Relaxed structures: SnGe3Si6

A uniaxial stress strained SnGe3Si6 along [110]. Positive strain is tensile. Indices refer to the conventional cell of the ordered crystal (I-4m2). The atoms and the rest of the lattice relaxed, so that the only stress is the imposed one.

SnGe3Si6 (I-4m2), relaxed in optB88-vdW (VASP):
{"group": "I-4m2", "cell": {"a": 4.014, "c": 28.432}, "sites": [["Ge", "2d", 0, 0.5, 0.75], ["Ge", "4f", 0, 0.5, 0.152], ["Si", "4e", 0, 0, 0.1027], ["Si", "4e", 0, 0, 0.299], ["Si", "4f", 0, 0.5, 0.5569], ["Sn", "2b", 0, 0, 0.5]]}

SnGe3Si6 (I-4m2), relaxed in PBE0 (our DFT code):
{"group": "I-4m2", "cell": {"a": 3.963, "c": 28.159}, "sites": [["Ge", "2d", 0, 0.5, 0.75], ["Ge", "4f", 0, 0.5, 0.1522], ["Si", "4e", 0, 0, 0.1031], ["Si", "4e", 0, 0, 0.2989], ["Si", "4f", 0, 0.5, 0.5567], ["Sn", "2b", 0, 0, 0.5]]}

SnGe3Si6 (I-4m2), relaxed in LDA (CP2K):
{"group": "I-4m2", "cell": {"a": 3.924, "c": 27.737}, "sites": [["Ge", "2d", 0, 0.5, 0.75], ["Ge", "4f", 0, 0.5, 0.1522], ["Si", "4e", 0, 0, 0.1031], ["Si", "4e", 0, 0, 0.2989], ["Si", "4f", 0, 0.5, 0.5565], ["Sn", "2b", 0, 0, 0.5]]}

SnGe3Si6 (I-4m2), -1% uniaxial strain along [110], relaxed in r2SCAN (our DFT code):
{"group": "F222", "cell": {"a": 5.557, "b": 5.628, "c": 28.201}, "sites": [["Ge", "4d", 0.25, 0.25, 0.75], ["Ge", "8h", 0.25, 0.25, 0.1524], ["Si", "8g", 0, 0, 0.1033], ["Si", "8g", 0, 0, 0.2988], ["Si", "8h", 0.25, 0.25, 0.5569], ["Sn", "4b", 0, 0, 0.5]]}

SnGe3Si6 (I-4m2), -1% uniaxial strain along [110], relaxed in PBEsol (our DFT code):
{"group": "F222", "cell": {"a": 5.55, "b": 5.622, "c": 28.13}, "sites": [["Ge", "4d", 0.25, 0.25, 0.75], ["Ge", "8h", 0.25, 0.25, 0.1523], ["Si", "8g", 0, 0, 0.1032], ["Si", "8g", 0, 0, 0.2989], ["Si", "8h", 0.25, 0.25, 0.5569], ["Sn", "4b", 0, 0, 0.5]]}

SnGe3Si6 (I-4m2), -1% uniaxial strain along [110], relaxed in PBE0 (our DFT code):
{"group": "F222", "cell": {"a": 5.548, "b": 5.62, "c": 28.235}, "sites": [["Ge", "4d", 0.25, 0.25, 0.75], ["Ge", "8h", 0.25, 0.25, 0.1522], ["Si", "8g", 0, 0, 0.1031], ["Si", "8g", 0, 0, 0.2989], ["Si", "8h", 0.25, 0.25, 0.5567], ["Sn", "4b", 0, 0, 0.5]]}

SnGe3Si6 (I-4m2), -1% uniaxial strain along [110], relaxed in HSE06 (our DFT code):
{"group": "F222", "cell": {"a": 5.554, "b": 5.625, "c": 28.247}, "sites": [["Ge", "4d", 0.25, 0.25, 0.75], ["Ge", "8h", 0.25, 0.25, 0.1522], ["Si", "8g", 0, 0, 0.1031], ["Si", "8g", 0, 0, 0.2989], ["Si", "8h", 0.25, 0.25, 0.5567], ["Sn", "4b", 0, 0, 0.5]]}

SnGe3Si6 (I-4m2), -1% uniaxial strain along [110], relaxed in LDA (CP2K):
{"group": "F222", "cell": {"a": 5.493, "b": 5.564, "c": 27.816}, "sites": [["Ge", "4d", 0.25, 0.25, 0.75], ["Ge", "8h", 0.25, 0.25, 0.1522], ["Si", "8g", 0, 0, 0.1031], ["Si", "8g", 0, 0, 0.2989], ["Si", "8h", 0.25, 0.25, 0.5565], ["Sn", "4b", 0, 0, 0.5]]}

SnGe3Si6 (I-4m2), -2% uniaxial strain along [110], relaxed in r2SCAN (our DFT code):
{"group": "F222", "cell": {"a": 5.501, "b": 5.644, "c": 28.281}, "sites": [["Ge", "4d", 0.25, 0.25, 0.75], ["Ge", "8h", 0.25, 0.25, 0.1524], ["Si", "8g", 0, 0, 0.1033], ["Si", "8g", 0, 0, 0.2988], ["Si", "8h", 0.25, 0.25, 0.5569], ["Sn", "4b", 0, 0, 0.5]]}

SnGe3Si6 (I-4m2), -2% uniaxial strain along [110], relaxed in PBEsol (our DFT code):
{"group": "F222", "cell": {"a": 5.494, "b": 5.639, "c": 28.215}, "sites": [["Ge", "4d", 0.25, 0.25, 0.75], ["Ge", "8h", 0.25, 0.25, 0.1523], ["Si", "8g", 0, 0, 0.1032], ["Si", "8g", 0, 0, 0.2989], ["Si", "8h", 0.25, 0.25, 0.5569], ["Sn", "4b", 0, 0, 0.5]]}

SnGe3Si6 (I-4m2), -2% uniaxial strain along [110], relaxed in PBE0 (our DFT code):
{"group": "F222", "cell": {"a": 5.492, "b": 5.636, "c": 28.315}, "sites": [["Ge", "4d", 0.25, 0.25, 0.75], ["Ge", "8h", 0.25, 0.25, 0.1522], ["Si", "8g", 0, 0, 0.1031], ["Si", "8g", 0, 0, 0.2989], ["Si", "8h", 0.25, 0.25, 0.5567], ["Sn", "4b", 0, 0, 0.5]]}

SnGe3Si6 (I-4m2), -2% uniaxial strain along [110], relaxed in HSE06 (our DFT code):
{"group": "F222", "cell": {"a": 5.497, "b": 5.642, "c": 28.326}, "sites": [["Ge", "4d", 0.25, 0.25, 0.75], ["Ge", "8h", 0.25, 0.25, 0.1522], ["Si", "8g", 0, 0, 0.1031], ["Si", "8g", 0, 0, 0.2989], ["Si", "8h", 0.25, 0.25, 0.5567], ["Sn", "4b", 0, 0, 0.5]]}

SnGe3Si6 (I-4m2), -2% uniaxial strain along [110], relaxed in LDA (CP2K):
{"group": "F222", "cell": {"a": 5.438, "b": 5.581, "c": 27.897}, "sites": [["Ge", "4d", 0.25, 0.25, 0.75], ["Ge", "8h", 0.25, 0.25, 0.1522], ["Si", "8g", 0, 0, 0.1031], ["Si", "8g", 0, 0, 0.2989], ["Si", "8h", 0.25, 0.25, 0.5565], ["Sn", "4b", 0, 0, 0.5]]}

SnGe3Si6 (I-4m2), -3% uniaxial strain along [110], relaxed in r2SCAN (our DFT code):
{"group": "F222", "cell": {"a": 5.445, "b": 5.661, "c": 28.364}, "sites": [["Ge", "4d", 0.25, 0.25, 0.75], ["Ge", "8h", 0.25, 0.25, 0.1524], ["Si", "8g", 0, 0, 0.1033], ["Si", "8g", 0, 0, 0.2988], ["Si", "8h", 0.25, 0.25, 0.5569], ["Sn", "4b", 0, 0, 0.5]]}

SnGe3Si6 (I-4m2), -3% uniaxial strain along [110], relaxed in PBEsol (our DFT code):
{"group": "F222", "cell": {"a": 5.438, "b": 5.657, "c": 28.303}, "sites": [["Ge", "4d", 0.25, 0.25, 0.75], ["Ge", "8h", 0.25, 0.25, 0.1523], ["Si", "8g", 0, 0, 0.1032], ["Si", "8g", 0, 0, 0.2989], ["Si", "8h", 0.25, 0.25, 0.5569], ["Sn", "4b", 0, 0, 0.5]]}

SnGe3Si6 (I-4m2), -3% uniaxial strain along [110], relaxed in optB88-vdW (VASP):
{"group": "F222", "cell": {"a": 5.506, "b": 5.726, "c": 28.679}, "sites": [["Ge", "4d", 0.25, 0.25, 0.75], ["Ge", "8h", 0.25, 0.25, 0.152], ["Si", "8g", 0, 0, 0.1027], ["Si", "8g", 0, 0, 0.299], ["Si", "8h", 0.25, 0.25, 0.5569], ["Sn", "4b", 0, 0, 0.5]]}

SnGe3Si6 (I-4m2), -3% uniaxial strain along [110], relaxed in PBE0 (our DFT code):
{"group": "F222", "cell": {"a": 5.436, "b": 5.653, "c": 28.397}, "sites": [["Ge", "4d", 0.25, 0.25, 0.75], ["Ge", "8h", 0.25, 0.25, 0.1522], ["Si", "8g", 0, 0, 0.1031], ["Si", "8g", 0, 0, 0.2989], ["Si", "8h", 0.25, 0.25, 0.5567], ["Sn", "4b", 0, 0, 0.5]]}

SnGe3Si6 (I-4m2), -3% uniaxial strain along [110], relaxed in HSE06 (our DFT code):
{"group": "F222", "cell": {"a": 5.441, "b": 5.659, "c": 28.409}, "sites": [["Ge", "4d", 0.25, 0.25, 0.75], ["Ge", "8h", 0.25, 0.25, 0.1522], ["Si", "8g", 0, 0, 0.1031], ["Si", "8g", 0, 0, 0.2989], ["Si", "8h", 0.25, 0.25, 0.5567], ["Sn", "4b", 0, 0, 0.5]]}

SnGe3Si6 (I-4m2), -3% uniaxial strain along [110], relaxed in LDA (CP2K):
{"group": "F222", "cell": {"a": 5.382, "b": 5.597, "c": 27.982}, "sites": [["Ge", "4d", 0.25, 0.25, 0.75], ["Ge", "8h", 0.25, 0.25, 0.1522], ["Si", "8g", 0, 0, 0.1031], ["Si", "8g", 0, 0, 0.2989], ["Si", "8h", 0.25, 0.25, 0.5565], ["Sn", "4b", 0, 0, 0.5]]}

SnGe3Si6 (I-4m2), -3% uniaxial strain along [110], other dimensions held, relaxed in r2SCAN (our DFT code):
{"group": "F222", "cell": {"a": 5.445, "b": 5.613, "c": 28.124}, "sites": [["Ge", "4d", 0.25, 0.25, 0.75], ["Ge", "8h", 0.25, 0.25, 0.1524], ["Si", "8g", 0, 0, 0.1033], ["Si", "8g", 0, 0, 0.2988], ["Si", "8h", 0.25, 0.25, 0.557], ["Sn", "4b", 0, 0, 0.5]]}

SnGe3Si6 (I-4m2), -3% uniaxial strain along [110], other dimensions held, relaxed in PBEsol (our DFT code):
{"group": "F222", "cell": {"a": 5.438, "b": 5.606, "c": 28.048}, "sites": [["Ge", "4d", 0.25, 0.25, 0.75], ["Ge", "8h", 0.25, 0.25, 0.1523], ["Si", "8g", 0, 0, 0.1032], ["Si", "8g", 0, 0, 0.2988], ["Si", "8h", 0.25, 0.25, 0.557], ["Sn", "4b", 0, 0, 0.5]]}

SnGe3Si6 (I-4m2), -3% uniaxial strain along [110], other dimensions held, relaxed in PBE0 (our DFT code):
{"group": "F222", "cell": {"a": 5.436, "b": 5.604, "c": 28.159}, "sites": [["Ge", "4d", 0.25, 0.25, 0.75], ["Ge", "8h", 0.25, 0.25, 0.1523], ["Si", "8g", 0, 0, 0.1031], ["Si", "8g", 0, 0, 0.2989], ["Si", "8h", 0.25, 0.25, 0.5568], ["Sn", "4b", 0, 0, 0.5]]}

SnGe3Si6 (I-4m2), -3% uniaxial strain along [110], other dimensions held, relaxed in HSE06 (our DFT code):
{"group": "F222", "cell": {"a": 5.441, "b": 5.61, "c": 28.171}, "sites": [["Ge", "4d", 0.25, 0.25, 0.75], ["Ge", "8h", 0.25, 0.25, 0.1523], ["Si", "8g", 0, 0, 0.1031], ["Si", "8g", 0, 0, 0.2989], ["Si", "8h", 0.25, 0.25, 0.5568], ["Sn", "4b", 0, 0, 0.5]]}

SnGe3Si6 (I-4m2), -3% uniaxial strain along [110], other dimensions held, relaxed in LDA (CP2K):
{"group": "F222", "cell": {"a": 5.382, "b": 5.549, "c": 27.738}, "sites": [["Ge", "4d", 0.25, 0.25, 0.75], ["Ge", "8h", 0.25, 0.25, 0.1523], ["Si", "8g", 0, 0, 0.1031], ["Si", "8g", 0, 0, 0.2989], ["Si", "8h", 0.25, 0.25, 0.5565], ["Sn", "4b", 0, 0, 0.5]]}
